Computed properties of Ta2Nb3WC4 (Pm)

Ta2Nb3WC4 was built from TaNb2C2 (R-3m) by replacing 25% of the Nb by W in an ordered pattern.

PBEsol: plane-wave DFT (our DFT code), gave the structure
PET-MAD-S 1.6: machine-learned potential, relaxed for itself

Computing times, on virtual CPUs of a shared Intel Xeon server
Method | k-points | One run
PBEsol (our DFT code) | 10×6×4 | 3.7 min on 1 CPU
r2SCAN (our DFT code) | 10×6×4 | 4.3 min on 2 CPUs
mBEEF (VASP) | 10×6×4 | not given
PET-MAD-S 1.6 | n/a | 3 s on 1 CPU
One run is the wall time to compute the 10-atom cell from scratch, at fixed geometry with those k-points, plus any analysis of its bands, orbitals and charges, which differs between methods.

The formation energy's elemental references include diamond-cubic C. The density of states is a broadened average over interpolated bands, and can be 20% or more from the value at the Fermi level itself.

The crystal is monoclinic (Pm). Its primitive cell in POSCAR format:
Ta2Nb3WC4
1.0
-1.5535 -2.6908 0
-4.6641 2.6928 0.0041
1.5596 -0.9004 -7.4093
C W Nb Ta
4 1 3 2
Direct
0.5 0.1071 0.8252
0 0.6089 0.8242
0.5 0.8903 0.1795
0 0.3958 0.1776
0 0.7782 0.3328
0.5 0.2802 0.3382
0 0.2184 0.6621
0.5 0.7201 0.6592
0 0.0001 0.0014
0.5 0.5009 0.9998

At 0 K, PBEsol finds no imaginary vibration at the zone centre.

Property | Method and value
Formation energy (eV/atom) | PBEsol gives −0.553, PET-MAD-S 1.6 gives −0.613
Volume per atom (Å³) | PBEsol gives 12.40, PET-MAD-S 1.6 gives 12.64
Bulk modulus (GPa) | PBEsol gives 284, PET-MAD-S 1.6 gives 241
Density of states within 0.4 eV of E_F (states/eV per atom) | PBEsol gives 0.45
Shear modulus (GPa) | PBEsol gives 143, PET-MAD-S 1.6 gives 127
Debye temperature from elasticity (K) | PBEsol gives 502, PET-MAD-S 1.6 gives 473

It has no band gap in PBEsol.